Relaxed structures: MgCd2Zn2S5

In MgCd2Zn2S5, every S atom was replaced by O, Se or Te. Each began in the structure of MgCd2Zn2S5, and the atoms and the lattice relaxed within its symmetry.

MgCd2Zn2S5 (R3m), relaxed in r2SCAN:
{"group": "R3m", "cell": {"a": 3.973, "c": 49.232}, "sites": [["Cd", "3a", 0, 0, 0.0033], ["Cd", "3a", 0, 0, 0.865], ["Mg", "3a", 0, 0, 0.2665], ["S", "3a", 0, 0, 0.0548], ["S", "3a", 0, 0, 0.3161], ["S", "3a", 0, 0, 0.5114], ["S", "3a", 0, 0, 0.7832], ["S", "3a", 0, 0, 0.9164], ["Zn", "3a", 0, 0, 0.4641], ["Zn", "3a", 0, 0, 0.7358]]}

MgCd2Zn2S5 (R3m), relaxed in PBEsol:
{"group": "R3m", "cell": {"a": 3.947, "c": 48.895}, "sites": [["Cd", "3a", 0, 0, 0.0035], ["Cd", "3a", 0, 0, 0.8649], ["Mg", "3a", 0, 0, 0.2665], ["S", "3a", 0, 0, 0.0548], ["S", "3a", 0, 0, 0.3164], ["S", "3a", 0, 0, 0.5114], ["S", "3a", 0, 0, 0.7832], ["S", "3a", 0, 0, 0.9161], ["Zn", "3a", 0, 0, 0.4641], ["Zn", "3a", 0, 0, 0.7357]]}

MgCd2Zn2O5 (R3m), relaxed in r2SCAN:
{"group": "R3m", "cell": {"a": 3.338, "c": 41.86}, "sites": [["Cd", "3a", 0, 0, 0.1334], ["Cd", "3a", 0, 0, 0.9973], ["Mg", "3a", 0, 0, 0.7335], ["O", "3a", 0, 0, 0.0809], ["O", "3a", 0, 0, 0.2169], ["O", "3a", 0, 0, 0.4897], ["O", "3a", 0, 0, 0.6871], ["O", "3a", 0, 0, 0.9448], ["Zn", "3a", 0, 0, 0.2637], ["Zn", "3a", 0, 0, 0.536]]}

MgCd2Zn2O5 (R3m), relaxed in PBEsol:
{"group": "R3m", "cell": {"a": 3.334, "c": 41.75}, "sites": [["Cd", "3a", 0, 0, 0.1334], ["Cd", "3a", 0, 0, 0.9972], ["Mg", "3a", 0, 0, 0.7337], ["O", "3a", 0, 0, 0.081], ["O", "3a", 0, 0, 0.2169], ["O", "3a", 0, 0, 0.4896], ["O", "3a", 0, 0, 0.687], ["O", "3a", 0, 0, 0.9448], ["Zn", "3a", 0, 0, 0.2638], ["Zn", "3a", 0, 0, 0.536]]}

MgCd2Zn2Se5 (R3m), relaxed in PBEsol:
{"group": "R3m", "cell": {"a": 4.14, "c": 51.226}, "sites": [["Cd", "3a", 0, 0, 0.0034], ["Cd", "3a", 0, 0, 0.8649], ["Mg", "3a", 0, 0, 0.2666], ["Se", "3a", 0, 0, 0.0546], ["Se", "3a", 0, 0, 0.3167], ["Se", "3a", 0, 0, 0.5118], ["Se", "3a", 0, 0, 0.7832], ["Se", "3a", 0, 0, 0.916], ["Zn", "3a", 0, 0, 0.4641], ["Zn", "3a", 0, 0, 0.7355]]}

MgCd2Zn2Te5 (R3m), relaxed in r2SCAN:
{"group": "R3m", "cell": {"a": 4.485, "c": 55.48}, "sites": [["Cd", "3a", 0, 0, 0.0032], ["Cd", "3a", 0, 0, 0.8648], ["Mg", "3a", 0, 0, 0.2667], ["Te", "3a", 0, 0, 0.0542], ["Te", "3a", 0, 0, 0.3171], ["Te", "3a", 0, 0, 0.5122], ["Te", "3a", 0, 0, 0.7831], ["Te", "3a", 0, 0, 0.9157], ["Zn", "3a", 0, 0, 0.4644], ["Zn", "3a", 0, 0, 0.7353]]}

MgCd2Zn2Te5 (R3m), relaxed in PBEsol:
{"group": "R3m", "cell": {"a": 4.448, "c": 55.034}, "sites": [["Cd", "3a", 0, 0, 0.0034], ["Cd", "3a", 0, 0, 0.8646], ["Mg", "3a", 0, 0, 0.2668], ["Te", "3a", 0, 0, 0.0542], ["Te", "3a", 0, 0, 0.3174], ["Te", "3a", 0, 0, 0.5122], ["Te", "3a", 0, 0, 0.7831], ["Te", "3a", 0, 0, 0.9153], ["Zn", "3a", 0, 0, 0.4643], ["Zn", "3a", 0, 0, 0.7353]]}

MgCd2Zn2Se5 (R3m), held on the lattice of MgCd2Zn2S5, relaxed in r2SCAN:
{"group": "R3m", "cell": {"a": 3.973, "c": 49.234}, "sites": [["Cd", "3a", 0, 0, 0.0038], ["Cd", "3a", 0, 0, 0.8656], ["Mg", "3a", 0, 0, 0.2665], ["Se", "3a", 0, 0, 0.055], ["Se", "3a", 0, 0, 0.3159], ["Se", "3a", 0, 0, 0.5113], ["Se", "3a", 0, 0, 0.7832], ["Se", "3a", 0, 0, 0.9167], ["Zn", "3a", 0, 0, 0.4635], ["Zn", "3a", 0, 0, 0.7353]]}

MgCd2Zn2Se5 (R3m), held on the lattice of MgCd2Zn2S5, relaxed in PBEsol:
{"group": "R3m", "cell": {"a": 3.947, "c": 48.894}, "sites": [["Cd", "3a", 0, 0, 0.004], ["Cd", "3a", 0, 0, 0.8655], ["Mg", "3a", 0, 0, 0.2666], ["Se", "3a", 0, 0, 0.0551], ["Se", "3a", 0, 0, 0.3162], ["Se", "3a", 0, 0, 0.5112], ["Se", "3a", 0, 0, 0.7832], ["Se", "3a", 0, 0, 0.9164], ["Zn", "3a", 0, 0, 0.4634], ["Zn", "3a", 0, 0, 0.7352]]}
